Relaxed structures: Hf2Se3Te

One point defect at a time was put into Hf2Se3Te: Te vacancy; Se-on-Te antisite; O interstitial. The perfect cell has 24 atoms. Its lattice was held, and the atoms relaxed.

A neutral Te vacancy in Hf2Se3Te (Pm), 24-atom cell, relaxed in r2SCAN+D3(BJ):
23
Lattice="-6.4105 0 -6.5741 6.4438 0 -6.6066 6.4272 -7.6118 -0.0163" pbc="T T T"
Se 7.988 -7.61 -11.013
Se 1.495 -3.886 -10.917
Te 4.606 -5.709 -9.972
Te 4.642 -1.821 -9.86
Hf 6.462 -7.565 -8.861
Hf 6.462 -3.853 -8.861
Hf 0.234 -3.541 -8.591
Se 1.512 -5.709 -7.776
Se 8.172 -5.709 -7.845
Se 1.69 -1.777 -7.599
Se 4.952 -0.037 -6.655
Se 4.949 -7.523 -6.586
Se 4.949 -3.895 -6.586
Se -1.475 -3.769 -6.638
Hf 6.67 -5.709 -5.842
Hf 0.028 -5.709 -5.54
Hf 6.438 -1.985 -5.463
Hf 0.011 -1.821 -5.446
Se 1.544 -3.808 -4.406
Se 7.905 -7.532 -4.343
Te 4.625 -1.985 -3.269
Hf 0.217 -0.265 -2.001
Se 1.673 -2.029 -1.009

A neutral Te vacancy in Hf2Se3Te (Pm), 24-atom cell, relaxed in rVV10:
23
Lattice="-6.3947 0 -6.6422 6.4324 0 -6.6794 6.4136 -7.6955 -0.0186" pbc="T T T"
Se 1.599 0 -11.115
Se 1.523 -3.929 -11.037
Te 4.567 -5.772 -10.08
Te 4.6 -1.844 -9.966
Hf 6.454 -7.651 -8.967
Hf 6.454 -3.892 -8.967
Hf 0.237 -3.588 -8.676
Se 1.557 -5.772 -7.853
Se 8.195 -5.772 -7.933
Se 1.72 -1.802 -7.68
Se 4.899 -7.607 -6.66
Se 4.899 -3.936 -6.66
Se -1.51 -3.816 -6.711
Se 4.903 -0.032 -6.73
Hf 6.653 -5.772 -5.914
Hf 0.033 -5.772 -5.597
Hf 6.419 -2.013 -5.519
Hf 0.006 -1.835 -5.501
Se 1.58 -3.848 -4.454
Se 7.918 -7.614 -4.394
Te 4.581 -2.004 -3.305
Hf 0.218 -0.259 -2.015
Se 1.701 -2.045 -1.019

A neutral Se-on-Te antisite in Hf2Se3Te (Pm), 24-atom cell, relaxed in r2SCAN+D3(BJ):
24
Lattice="-6.4105 0 -6.5741 6.4438 0 -6.6066 6.4272 -7.6118 -0.0163" pbc="T T T"
Se 7.998 -7.606 -10.986
Se 1.583 -3.793 -10.988
Te 4.673 -5.709 -9.902
Te 4.672 -1.887 -9.905
Hf 0.071 -3.836 -8.779
Hf 6.516 -3.806 -8.77
Hf 0.089 0 -8.754
Se 1.613 -5.709 -7.68
Se 8.028 -5.709 -7.689
Se 1.592 -1.919 -7.696
Se 4.937 -7.604 -6.597
Se 11.364 -7.605 -6.642
Se -1.49 -3.813 -6.61
Se 4.937 -3.814 -6.597
Hf 0.049 -5.709 -5.524
Hf 6.459 -5.709 -5.502
Hf 0.05 -1.905 -5.52
Hf 6.477 -1.901 -5.537
Se 1.554 -3.812 -4.38
Se 1.566 -0.013 -4.397
Se 4.929 -5.709 -3.317
Te 4.655 -1.919 -3.314
Hf 6.482 -7.582 -2.204
Se 1.575 -1.887 -1.106

A neutral Se-on-Te antisite in Hf2Se3Te (Pm), 24-atom cell, relaxed in rVV10:
24
Lattice="-6.3947 0 -6.6422 6.4324 0 -6.6794 6.4136 -7.6955 -0.0186" pbc="T T T"
Se 8.023 -7.689 -11.108
Se 1.613 -3.837 -11.106
Te 4.638 -5.772 -10.009
Te 4.633 -1.912 -10.012
Hf 6.518 -7.694 -8.867
Hf 0.071 -3.878 -8.871
Hf 6.518 -3.849 -8.867
Se 1.646 -5.772 -7.763
Se 8.054 -5.772 -7.768
Se 1.628 -1.942 -7.776
Se 4.89 -7.689 -6.674
Se 11.304 -7.689 -6.716
Se -1.523 -3.854 -6.679
Se 4.89 -3.854 -6.674
Hf 0.05 -5.772 -5.585
Hf 6.435 -5.772 -5.565
Hf 0.052 -1.923 -5.579
Hf 6.465 -1.925 -5.597
Se 1.59 -3.855 -4.429
Se 1.594 -0.011 -4.445
Se 4.877 -5.772 -3.354
Te 4.614 -1.936 -3.351
Hf 6.466 -7.665 -2.229
Se 1.609 -1.905 -1.116

A neutral O interstitial in Hf2Se3Te (Pm), 24-atom cell, relaxed in r2SCAN+D3(BJ):
25
Lattice="-6.4105 0 -6.5741 6.4438 0 -6.6066 6.4272 -7.6118 -0.0163" pbc="T T T"
Se 1.732 -0.019 -11.066
Se 1.554 -3.9 -10.934
Te 4.857 -5.861 -9.855
Te 4.762 -2.036 -9.863
O -0.303 -1.739 -9.696
Hf -0.093 -3.693 -8.815
Hf 0.381 -0.031 -8.745
Hf 6.587 -3.797 -8.622
Se 1.565 -5.67 -7.732
Se 8.187 -5.724 -7.607
Se 1.747 -2.042 -7.553
Se -1.373 -0.084 -6.691
Se 4.958 -3.944 -6.6
Se -1.421 -3.848 -6.512
Se 4.96 -0.061 -6.541
Hf 0.123 -5.87 -5.541
Hf 6.517 -5.788 -5.497
Hf 0.11 -1.918 -5.531
Hf 6.309 -1.995 -5.243
Se 1.675 -3.814 -4.292
Se 1.598 -0.039 -4.326
Te 3.947 -2.494 -3.553
Te 4.692 -5.932 -3.295
Hf 0.149 -0.057 -2.109
Se 1.556 -1.956 -0.873

A neutral O interstitial in Hf2Se3Te (Pm), 24-atom cell, relaxed in rVV10:
25
Lattice="-6.3947 0 -6.6422 6.4324 0 -6.6794 6.4136 -7.6955 -0.0186" pbc="T T T"
Se 1.765 -0.002 -11.19
Se 1.611 -3.955 -11.062
Te 4.803 -5.926 -9.964
Te 4.71 -2.058 -9.967
O -0.24 -1.764 -9.794
Hf -0.055 -3.737 -8.901
Hf 0.373 -0.01 -8.834
Hf 6.563 -3.819 -8.703
Se 1.608 -5.742 -7.804
Se 8.203 -5.786 -7.693
Se 1.785 -2.056 -7.608
Se -1.417 -0.074 -6.765
Se 4.907 -3.987 -6.665
Se -1.458 -3.891 -6.599
Se 4.91 -0.084 -6.62
Hf 0.095 -5.957 -5.609
Hf 6.506 -5.847 -5.558
Hf 0.088 -1.936 -5.599
Hf 6.321 -2.021 -5.297
Se 1.625 -0.041 -4.377
Se 1.651 -3.871 -4.34
Te 3.935 -2.522 -3.588
Te 4.654 -5.997 -3.332
Hf 0.156 -0.048 -2.142
Se 1.596 -1.976 -0.888
